Relaxed structures: MgSnV2O8

In MgSnV2O8, every V atom was replaced by Nb or Ta. Each began in the structure of MgSnV2O8, and the atoms and the lattice relaxed within its symmetry.

MgSnTa2O8 (Amm2), held on the lattice of MgSnV2O8, relaxed in PBE (Quantum ESPRESSO):
{"group": "Amm2", "cell": {"a": 5.932, "b": 5.456, "c": 9.261}, "sites": [["Mg", "2b", 0.5, 0, 0.1641], ["O", "4c", 0.2465, 0, 0.2935], ["O", "4c", 0.2569, 0, 0.7096], ["O", "4d", 0, 0.2465, 0.9991], ["O", "4e", 0.5, 0.2469, 0.5065], ["Sn", "2a", 0, 0, 0.834], ["Ta", "4c", 0.257, 0, 0.4922]]}
